Relaxed structures: CrPt2In

Biaxial strain was applied to CrPt2In in the (001) plane. Positive strain is tensile. The atoms and the rest of the lattice relaxed, so that the only stress is the imposed one.

CrPt2In (P4/mmm), -2.4% biaxial strain in the (001) plane, spin-polarized, relaxed in r2SCAN:
{"group": "P4/mmm", "cell": {"a": 4.025, "c": 3.929}, "sites": [["Cr", "1a", 0, 0, 0], ["In", "1c", 0.5, 0.5, 0], ["Pt", "2e", 0, 0.5, 0.5]]}

CrPt2In (P4/mmm), -2.4% biaxial strain in the (001) plane, spin-polarized, relaxed in PBEsol:
{"group": "P4/mmm", "cell": {"a": 3.961, "c": 3.95}, "sites": [["Cr", "1a", 0, 0, 0], ["In", "1c", 0.5, 0.5, 0], ["Pt", "2e", 0, 0.5, 0.5]]}

CrPt2In (P4/mmm), -1.2% biaxial strain in the (001) plane, spin-polarized, relaxed in r2SCAN:
{"group": "P4/mmm", "cell": {"a": 4.074, "c": 3.878}, "sites": [["Cr", "1a", 0, 0, 0], ["In", "1c", 0.5, 0.5, 0], ["Pt", "2e", 0, 0.5, 0.5]]}

CrPt2In (P4/mmm), -1.2% biaxial strain in the (001) plane, spin-polarized, relaxed in PBEsol:
{"group": "P4/mmm", "cell": {"a": 4.01, "c": 3.897}, "sites": [["Cr", "1a", 0, 0, 0], ["In", "1c", 0.5, 0.5, 0], ["Pt", "2e", 0, 0.5, 0.5]]}

CrPt2In (P4/mmm), +1.2% biaxial strain in the (001) plane, spin-polarized, relaxed in r2SCAN:
{"group": "P4/mmm", "cell": {"a": 4.173, "c": 3.767}, "sites": [["Cr", "1a", 0, 0, 0], ["In", "1c", 0.5, 0.5, 0], ["Pt", "2e", 0, 0.5, 0.5]]}

CrPt2In (P4/mmm), +1.2% biaxial strain in the (001) plane, spin-polarized, relaxed in PBEsol:
{"group": "P4/mmm", "cell": {"a": 4.107, "c": 3.799}, "sites": [["Cr", "1a", 0, 0, 0], ["In", "1c", 0.5, 0.5, 0], ["Pt", "2e", 0, 0.5, 0.5]]}

CrPt2In (P4/mmm), +2.4% biaxial strain in the (001) plane, spin-polarized, relaxed in r2SCAN:
{"group": "P4/mmm", "cell": {"a": 4.222, "c": 3.713}, "sites": [["Cr", "1a", 0, 0, 0], ["In", "1c", 0.5, 0.5, 0], ["Pt", "2e", 0, 0.5, 0.5]]}

CrPt2In (P4/mmm), +2.4% biaxial strain in the (001) plane, spin-polarized, relaxed in PBEsol:
{"group": "P4/mmm", "cell": {"a": 4.156, "c": 3.739}, "sites": [["Cr", "1a", 0, 0, 0], ["In", "1c", 0.5, 0.5, 0], ["Pt", "2e", 0, 0.5, 0.5]]}

CrPt2In (P4/mmm), +2.4% biaxial strain in the (001) plane, other dimensions held, spin-polarized, relaxed in r2SCAN:
{"group": "P4/mmm", "cell": {"a": 4.222, "c": 3.825}, "sites": [["Cr", "1a", 0, 0, 0], ["In", "1c", 0.5, 0.5, 0], ["Pt", "2e", 0, 0.5, 0.5]]}

CrPt2In (P4/mmm), +2.4% biaxial strain in the (001) plane, other dimensions held, spin-polarized, relaxed in PBEsol:
{"group": "P4/mmm", "cell": {"a": 4.156, "c": 3.848}, "sites": [["Cr", "1a", 0, 0, 0], ["In", "1c", 0.5, 0.5, 0], ["Pt", "2e", 0, 0.5, 0.5]]}
